Relaxed structures: TaNb3Co8

Biaxial strain was applied to TaNb3Co8 in the (0001) plane. Positive strain is tensile. Indices refer to the conventional cell of the ordered crystal (R3m). On the cubic axes of the simpler crystal in which Nb and Ta aren't told apart, (0001) is of the type {111}. The atoms and the rest of the lattice relaxed, so that the only stress is the imposed one.

TaNb3Co8 (R3m), -3% biaxial strain in the (0001) plane, relaxed in PBEsol:
{"group": "R3m", "cell": {"a": 4.558, "c": 23.551}, "sites": [["Co", "3a", 0, 0, 0.1877], ["Co", "3a", 0, 0, 0.6875], ["Co", "9b", 0.0009, 0.5004, 0.4377], ["Co", "9b", 0.1669, 0.3337, 0.2706], ["Nb", "3a", 0, 0, 0.3756], ["Nb", "3a", 0, 0, 0.4982], ["Nb", "3a", 0, 0, 0.9995], ["Ta", "3a", 0, 0, 0.8766]]}

TaNb3Co8 (R3m), -1.5% biaxial strain in the (0001) plane, relaxed in PBEsol:
{"group": "R3m", "cell": {"a": 4.628, "c": 23.267}, "sites": [["Co", "3a", 0, 0, 0.3125], ["Co", "3a", 0, 0, 0.8123], ["Co", "9b", 0.0006, 0.5003, 0.0628], ["Co", "9b", 0.1673, 0.3345, 0.8955], ["Nb", "3a", 0, 0, 0.5015], ["Nb", "3a", 0, 0, 0.6254], ["Nb", "3a", 0, 0, 0.9995], ["Ta", "3a", 0, 0, 0.1238]]}

TaNb3Co8 (R3m), +1.5% biaxial strain in the (0001) plane, relaxed in PBEsol:
{"group": "R3m", "cell": {"a": 4.769, "c": 22.787}, "sites": [["Co", "3a", 0, 0, 0.3125], ["Co", "3a", 0, 0, 0.8124], ["Co", "9b", 0.0016, 0.5008, 0.0631], ["Co", "9b", 0.1678, 0.3357, 0.8952], ["Nb", "3a", 0, 0, 0.5015], ["Nb", "3a", 0, 0, 0.6273], ["Nb", "3a", 0, 0, 0.9975], ["Ta", "3a", 0, 0, 0.1238]]}

TaNb3Co8 (R3m), +3% biaxial strain in the (0001) plane, relaxed in PBEsol:
{"group": "R3m", "cell": {"a": 4.84, "c": 22.571}, "sites": [["Co", "3a", 0, 0, 0.1876], ["Co", "3a", 0, 0, 0.6875], ["Co", "9b", 0.0028, 0.5014, 0.4382], ["Co", "9b", 0.1677, 0.3353, 0.2701], ["Nb", "3a", 0, 0, 0.0031], ["Nb", "3a", 0, 0, 0.3722], ["Nb", "3a", 0, 0, 0.4987], ["Ta", "3a", 0, 0, 0.876]]}

TaNb3Co8 (R3m), +3% biaxial strain in the (0001) plane, other dimensions held, relaxed in PBEsol:
{"group": "R3m", "cell": {"a": 4.84, "c": 23.014}, "sites": [["Co", "3a", 0, 0, 0.1877], ["Co", "3a", 0, 0, 0.6875], ["Co", "9b", 0.0035, 0.5017, 0.4384], ["Co", "9b", 0.168, 0.3361, 0.2699], ["Nb", "3a", 0, 0, 0.0039], ["Nb", "3a", 0, 0, 0.3712], ["Nb", "3a", 0, 0, 0.4977], ["Ta", "3a", 0, 0, 0.877]]}
